Relaxed structures: ZrInSeS

In ZrInSeS, every Zr atom was replaced by Ti, Sn or Hf. Each began in the structure of ZrInSeS, and the atoms and the lattice relaxed within its symmetry.

ZrInSeS (R3m), relaxed in BEEF-vdW (VASP):
{"group": "R3m", "cell": {"a": 3.685, "c": 26.069}, "sites": [["In", "3a", 0, 0, 0.0001], ["S", "3a", 0, 0, 0.7679], ["Se", "3a", 0, 0, 0.5565], ["Zr", "3a", 0, 0, 0.1583]]}

ZrInSeS (R3m), relaxed in HSE06 (our DFT code):
{"group": "R3m", "cell": {"a": 3.638, "c": 25.632}, "sites": [["In", "3a", 0, 0, 0.0001], ["S", "3a", 0, 0, 0.767], ["Se", "3a", 0, 0, 0.5572], ["Zr", "3a", 0, 0, 0.1585]]}

ZrInSeS (R3m), relaxed in optB88-vdW (CP2K):
{"group": "R3m", "cell": {"a": 3.668, "c": 25.474}, "sites": [["In", "3a", 0, 0, 0.0002], ["S", "3a", 0, 0, 0.2335], ["Se", "3a", 0, 0, 0.4418], ["Zr", "3a", 0, 0, 0.8416]]}

TiInSeS (R3m), relaxed in BEEF-vdW (VASP):
{"group": "R3m", "cell": {"a": 3.514, "c": 25.678}, "sites": [["In", "3a", 0, 0, 0.0009], ["S", "3a", 0, 0, 0.7705], ["Se", "3a", 0, 0, 0.5535], ["Ti", "3a", 0, 0, 0.1579]]}

TiInSeS (R3m), relaxed in r2SCAN (our DFT code):
{"group": "R3m", "cell": {"a": 3.478, "c": 25.281}, "sites": [["In", "3a", 0, 0, 0.0013], ["S", "3a", 0, 0, 0.7696], ["Se", "3a", 0, 0, 0.554], ["Ti", "3a", 0, 0, 0.1581]]}

SnInSeS (R3m), unstable to distortion according to a learned potential, relaxed in BEEF-vdW (VASP):
{"group": "R3m", "cell": {"a": 4.101, "c": 22.38}, "sites": [["In", "3a", 0, 0, 0.9907], ["S", "3a", 0, 0, 0.7565], ["Se", "3a", 0, 0, 0.5775], ["Sn", "3a", 0, 0, 0.1582]]}

SnInSeS (R3m), unstable to distortion according to a learned potential, relaxed in r2SCAN (our DFT code):
{"group": "R3m", "cell": {"a": 3.982, "c": 21.944}, "sites": [["In", "3a", 0, 0, 0.0005], ["S", "3a", 0, 0, 0.2539], ["Se", "3a", 0, 0, 0.4253], ["Sn", "3a", 0, 0, 0.8374]]}

HfInSeS (R3m), unstable to distortion according to a learned potential, relaxed in BEEF-vdW (VASP):
{"group": "R3m", "cell": {"a": 3.649, "c": 26.82}, "sites": [["Hf", "3a", 0, 0, 0.8414], ["In", "3a", 0, 0, 0.0007], ["S", "3a", 0, 0, 0.2291], ["Se", "3a", 0, 0, 0.4458]]}

HfInSeS (R3m), unstable to distortion according to a learned potential, relaxed in r2SCAN (our DFT code):
{"group": "R3m", "cell": {"a": 3.621, "c": 26.375}, "sites": [["Hf", "3a", 0, 0, 0.8413], ["In", "3a", 0, 0, 0.0005], ["S", "3a", 0, 0, 0.23], ["Se", "3a", 0, 0, 0.4453]]}

HfInSeS (R3m), unstable to distortion according to a learned potential, relaxed in HSE06 (our DFT code):
{"group": "R3m", "cell": {"a": 3.617, "c": 26.324}, "sites": [["Hf", "3a", 0, 0, 0.8413], ["In", "3a", 0, 0, 0.0004], ["S", "3a", 0, 0, 0.2304], ["Se", "3a", 0, 0, 0.445]]}

HfInSeS (R3m), unstable to distortion according to a learned potential, relaxed in optB88-vdW (CP2K):
{"group": "R3m", "cell": {"a": 3.632, "c": 26.159}, "sites": [["Hf", "3a", 0, 0, 0.8414], ["In", "3a", 0, 0, 0.0005], ["S", "3a", 0, 0, 0.2305], ["Se", "3a", 0, 0, 0.4447]]}

TiInSeS (R3m), held on the lattice of ZrInSeS, relaxed in PBEsol (our DFT code):
{"group": "R3m", "cell": {"a": 3.587, "c": 24.364}, "sites": [["In", "3a", 0, 0, 0.0017], ["S", "3a", 0, 0, 0.7688], ["Se", "3a", 0, 0, 0.5547], ["Ti", "3a", 0, 0, 0.1578]]}

TiInSeS (R3m), held on the lattice of ZrInSeS, relaxed in BEEF-vdW (VASP):
{"group": "R3m", "cell": {"a": 3.684, "c": 26.07}, "sites": [["In", "3a", 0, 0, 0.0022], ["S", "3a", 0, 0, 0.7731], ["Se", "3a", 0, 0, 0.5502], ["Ti", "3a", 0, 0, 0.1574]]}

TiInSeS (R3m), held on the lattice of ZrInSeS, relaxed in r2SCAN (our DFT code):
{"group": "R3m", "cell": {"a": 3.658, "c": 25.516}, "sites": [["In", "3a", 0, 0, 0.0035], ["S", "3a", 0, 0, 0.7715], ["Se", "3a", 0, 0, 0.5504], ["Ti", "3a", 0, 0, 0.1575]]}
